Relaxed structures: CaRu2As2

In CaRu2As2, one As atom in 10 was replaced by Ge, Sn or Sb. All runs used one cell of 25 atoms, in which the atoms and the lattice relaxed.

Ge substituting for As in CaRu2As2 (I4/mmm), 1 in 10, relaxed in r2SCAN (VASP):
{"group": "I4", "cell": {"a": 9.372, "c": 10.32}, "sites": [["As", "2a", 0, 0, 0.0286], ["As", "8c", 0.0999, 0.2994, 0.5352], ["As", "8c", 0.1002, 0.2992, 0.2657], ["Ca", "2a", 0, 0, 0.4014], ["Ca", "8c", 0.1004, 0.3008, 0.8999], ["Ge", "2a", 0, 0, 0.7687], ["Ru", "4b", 0, 0.5, 0.1505], ["Ru", "8c", 0.0991, 0.8005, 0.149], ["Ru", "8c", 0.1007, 0.7988, 0.6503]]}

Ge substituting for As in CaRu2As2 (I4/mmm), 1 in 10, relaxed in PBEsol (VASP):
{"group": "I4", "cell": {"a": 9.326, "c": 10.189}, "sites": [["As", "2a", 0, 0, 0.0282], ["As", "8c", 0.1001, 0.2997, 0.533], ["As", "8c", 0.1004, 0.2996, 0.2678], ["Ca", "2a", 0, 0, 0.4013], ["Ca", "8c", 0.1001, 0.3002, 0.8999], ["Ge", "2a", 0, 0, 0.7697], ["Ru", "4b", 0, 0.5, 0.1505], ["Ru", "8c", 0.0991, 0.8004, 0.1497], ["Ru", "8c", 0.1007, 0.7987, 0.6495]]}

Sn substituting for As in CaRu2As2 (I4/mmm), 1 in 10, relaxed in r2SCAN (VASP):
{"group": "I4", "cell": {"a": 9.422, "c": 10.427}, "sites": [["As", "2a", 0, 0, 0.04], ["As", "8c", 0.1008, 0.3008, 0.2646], ["As", "8c", 0.1011, 0.3009, 0.5343], ["Ca", "2a", 0, 0, 0.401], ["Ca", "8c", 0.1014, 0.307, 0.9011], ["Ru", "4b", 0, 0.5, 0.1495], ["Ru", "8c", 0.0994, 0.7995, 0.152], ["Ru", "8c", 0.1029, 0.7942, 0.6433], ["Sn", "2a", 0, 0, 0.7788]]}

Sn substituting for As in CaRu2As2 (I4/mmm), 1 in 10, relaxed in PBEsol (VASP):
{"group": "I4", "cell": {"a": 9.373, "c": 10.295}, "sites": [["As", "2a", 0, 0, 0.0405], ["As", "8c", 0.1011, 0.3013, 0.2669], ["As", "8c", 0.1013, 0.3014, 0.5319], ["Ca", "2a", 0, 0, 0.4009], ["Ca", "8c", 0.1009, 0.3058, 0.9011], ["Ru", "4b", 0, 0.5, 0.1495], ["Ru", "8c", 0.0995, 0.7991, 0.153], ["Ru", "8c", 0.1028, 0.7942, 0.6423], ["Sn", "2a", 0, 0, 0.7792]]}

Sb substituting for As in CaRu2As2 (I4/mmm), 1 in 10, relaxed in r2SCAN (VASP):
{"group": "I4", "cell": {"a": 9.407, "c": 10.463}, "sites": [["As", "2a", 0, 0, 0.0431], ["As", "8c", 0.1006, 0.3013, 0.2651], ["As", "8c", 0.1014, 0.3016, 0.5331], ["Ca", "2a", 0, 0, 0.4001], ["Ca", "8c", 0.1013, 0.3067, 0.9013], ["Ru", "4b", 0, 0.5, 0.1494], ["Ru", "8c", 0.1, 0.7993, 0.1527], ["Ru", "8c", 0.1021, 0.7955, 0.6433], ["Sb", "2a", 0, 0, 0.7761]]}

Sb substituting for As in CaRu2As2 (I4/mmm), 1 in 10, relaxed in PBEsol (VASP):
{"group": "I4", "cell": {"a": 9.361, "c": 10.312}, "sites": [["As", "2a", 0, 0, 0.0427], ["As", "8c", 0.1008, 0.3016, 0.2674], ["As", "8c", 0.1015, 0.3019, 0.5307], ["Ca", "2a", 0, 0, 0.4], ["Ca", "8c", 0.1009, 0.3058, 0.9013], ["Ru", "4b", 0, 0.5, 0.1493], ["Ru", "8c", 0.1002, 0.799, 0.1533], ["Ru", "8c", 0.1021, 0.7954, 0.6427], ["Sb", "2a", 0, 0, 0.7769]]}
